ZrTaSi4 (C2/m)

This crystal was derived from ZrTiSi4 (C2/m; itself made from TiSi2 by substitution) by replacing Ti by Ta.

VASP relaxed the cell in r2SCAN, with PBE PAW potentials (Si, Zr_sv, Ta_pv), a 450 eV cutoff, Gaussian smearing of 0.1 eV. A copy was also relaxed with PBEsol (VASP) and the machine-learned potential SevenNet-0.

Computing times, on virtual CPUs of a shared Intel Xeon server
Method | k-points | One run
r2SCAN (VASP) | 8×8×4 | not given
r2SCAN (GPAW) | 8×8×4 | 9.2 min on 8 CPUs
PBEsol (VASP) | 8×8×4 | not given
LAK (VASP) | 8×8×4 | not given
SevenNet-0 | n/a | under 1 s on 1 CPU
One run is the wall time to compute the 12-atom cell from scratch, at fixed geometry with those k-points, plus any analysis of its bands, orbitals and charges, which differs between methods.

The density of states is a broadened average over interpolated bands, and can be 20% or more from the value at the Fermi level itself.

The crystal is monoclinic (C2/m). Its primitive cell in extended XYZ format, in Å:
12
Lattice="0 0 3.618 -0.0071 7.2421 -1.809 -7.2174 -0.0028 0" pbc="T T T"
Si -4.569 0.772 1.809
Si -2.655 6.467 0
Si -4.532 3.604 0
Si -2.693 3.635 1.809
Si -0.85 0.827 1.809
Si -6.374 6.413 0
Si -0.899 3.646 0
Si -6.325 3.593 1.809
Ta -0.889 5.641 1.809
Ta -6.336 1.598 0
Zr -4.523 5.708 1.809
Zr -2.702 1.531 0

Property | r2SCAN | PBEsol | SevenNet-0
Formation energy (eV/atom) | −0.440 | −0.552 | −0.535
Volume per atom (Å³) | 15.76 | 15.47 | 15.87
Bulk modulus (GPa) | n/a | n/a | 148
Density of states within 0.4 eV of E_F (states/eV per atom) | 0.37 | 0.39 | n/a

It has no band gap in r2SCAN, and the states at the Fermi level are mainly Ta d, Zr d and Si p.

At 0 K, SevenNet-0 finds it unstable, with imaginary vibration in a supercell of 24 atoms (down to 54i cm⁻¹).